Tetragonal LaNdFeO4 from first principles

This crystal was derived from LaNdCuO4 (I4mm; itself made from Nd2CuO4 by substitution) by replacing Cu by Fe. The last PBEsol run on this cell left a force of 0.18 eV/Å, so it isn't at rest in the electronic state that this run found.

VASP relaxed the cell in PBEsol, with PBE PAW potentials (O, Fe, La, Nd), a 520 eV cutoff, Gaussian smearing of 0.1 eV. That geometry also served for r2SCAN (VASP). A copy was also relaxed with the machine-learned potential SevenNet-0.

Computing times, on virtual CPUs of a shared server
Method | k-points | One run
PBEsol (VASP) | 9×9×9 | 5.1 min on 16 CPUs
r2SCAN (VASP) | 9×9×9 | 30 min on 6 CPUs
SevenNet-0 | n/a | under 1 s on 1 CPU
One run is the wall time to compute the 7-atom cell from scratch, at fixed geometry with those k-points, plus any analysis of its bands, orbitals and charges, which differs between methods.

PBEsol often misses the gap of magnetic compounds like this one. PBEsol: Without U the 4f levels lie too near the Fermi level. r2SCAN: Without U the 4f levels lie too near the Fermi level. The spins were started parallel, and another order may lie lower.

The crystal is tetragonal (I4mm). Its primitive cell in fractional coordinates:
a, b, c = 3.892, 3.892, 6.815 Å; α, β, γ = 106.59°, 106.59°, 90°
O 0.7451 0.2451 0.4903
O 0.2451 0.7451 0.4903
O 0.004 0.504 0.008
O 0.504 0.004 0.008
Fe 0.0037 0.0037 0.0075
La 0.3499 0.3499 0.6997
Nd 0.6481 0.6481 0.2962

At 0 K, SevenNet-0 finds no imaginary vibration in a supercell of 56 atoms.

Property | Method and value
Formation energy (eV/atom) | PBEsol gives −2.768
Spin moment per atom (μB) | PBEsol gives 0.84, r2SCAN gives 0.96
Volume per atom (Å³) | PBEsol gives 13.49, SevenNet-0 gives 14.69
Bulk modulus (GPa) | SevenNet-0 gives 134

It has no band gap in PBEsol, and the states at the Fermi level are mainly Nd f and Fe d.